Relaxed structures: AgCrS2

Films of AgCrS2 with (11-20) faces were cut to different thicknesses. Each has the bulk's composition, and bare surfaces. The in-plane lattice was held at the bulk's, and all atoms relaxed.

The (11-20) surface of AgCrS2 (R3m), 3.5 Å film, spin-polarized, relaxed in PBEsol (VASP):
8
Lattice="6.9591 0 0 -1.735 5.7629 0 0 0 14.7374" pbc="T T F"
S 4.306 4.001 6.251
S 0.849 1.741 6.443
Ag 3.146 2.003 7.254
Cr 6.016 2.851 7.292
Cr 5.149 5.732 7.446
Ag 2.278 4.885 7.483
S -0.018 4.622 8.295
S 5.174 1.119 8.487

The (11-20) surface of AgCrS2 (R3m), 5.2 Å film, spin-polarized, relaxed in PBEsol (VASP):
12
Lattice="6.9591 0 0 -1.735 5.7629 0 0 0 16.4747" pbc="T T F"
S 0.801 1.288 6.444
S 4.393 4.275 6.368
Ag 2.874 2.402 6.732
Cr 6.087 2.793 6.769
S 5.026 1.376 8.237
S 0.122 4.249 8.237
Ag 2.516 4.713 8.237
Cr -1.715 5.695 8.237
Ag 2.874 2.402 9.743
Cr 6.087 2.793 9.706
S 0.801 1.288 10.031
S 4.393 4.275 10.106

The (11-20) surface of AgCrS2 (R3m), 6.9 Å film, spin-polarized, relaxed in PBEsol (VASP):
16
Lattice="6.9591 0 0 -1.735 5.7629 0 0 0 18.2121" pbc="T T F"
S 4.279 4.302 6.391
S 0.818 1.42 6.476
Cr 6.05 2.895 6.798
Ag 3.01 2.157 7.092
Ag 2.353 4.778 7.98
Cr 5.234 5.72 8.111
S 5.109 1.469 8.284
S 0.047 4.214 8.341
S 0.914 1.332 9.871
S 4.242 4.35 9.928
Cr 6.102 2.839 10.102
Ag 3.221 1.897 10.232
Ag 2.142 5.038 11.121
Cr 6.918 0.014 11.414
S -0.049 4.301 11.736
S 5.147 1.42 11.821
